Trigonal MgGa2Sb2 from first principles

This crystal was derived from MgAl2As2 (R-3m; itself made from MgIn2N2 by substitution) by replacing Al by Ga, then replacing As by Sb.

How was it computed?
Our DFT code relaxed the cell in PBE, with our DFT code's soft PAW datasets, plane waves to 420 eV, Gaussian smearing of 0.1 eV. A copy was also relaxed with the machine-learned potential MACE-MPA-0 and LDA (VASP).

Computing times, on virtual CPUs of a shared Intel Xeon (Granite Rapids) server
Method | k-points | One run
PBE (our DFT code) | 10×10×10 | 2.4 min on 1 CPU
LDA (VASP) | 10×10×10 | not given
r2SCAN (VASP) | 10×10×10 | not given
MACE-MPA-0 | n/a | under 1 s on 1 CPU
One run is the wall time to compute the 5-atom cell from scratch, at fixed geometry with those k-points, plus any analysis of its bands, orbitals and charges, which differs between methods.

The density of states is a broadened average over interpolated bands, and can be 20% or more from the value at the Fermi level itself.

Where are the atoms?
The crystal is trigonal (R-3m). Its primitive cell in extended XYZ format, in Å:
5
Lattice="4.2714 0 0 -2.1357 -3.6992 0 0 2.4661 -8.5272" pbc="T T T"
Mg 0 0 0
Ga 2.136 1.233 -5.517
Ga 0 -2.466 -3.01
Sb 2.136 -1.233 -1.831
Sb 0 0 -6.696

What is known of its stability?
At 0 K, PBE finds no imaginary vibration at the zone centre, though MACE-MPA-0 finds a vibration that is very soft or unstable.

What does the calculation predict?
Property | PBE | MACE-MPA-0 | LDA
Formation energy (eV/atom) | −0.143 | −0.151 | −0.130
Volume per atom (Å³) | 26.95 | 27.08 | 25.08
Bulk modulus (GPa) | 44 | 40 | n/a
Density of states at E_F (states/eV per atom) | 0.16 | n/a | 0.15
Shear modulus (GPa) | 21 | 15 | n/a
Highest phonon at Γ (cm⁻¹) | 232 | 192 | n/a

It has no band gap in PBE.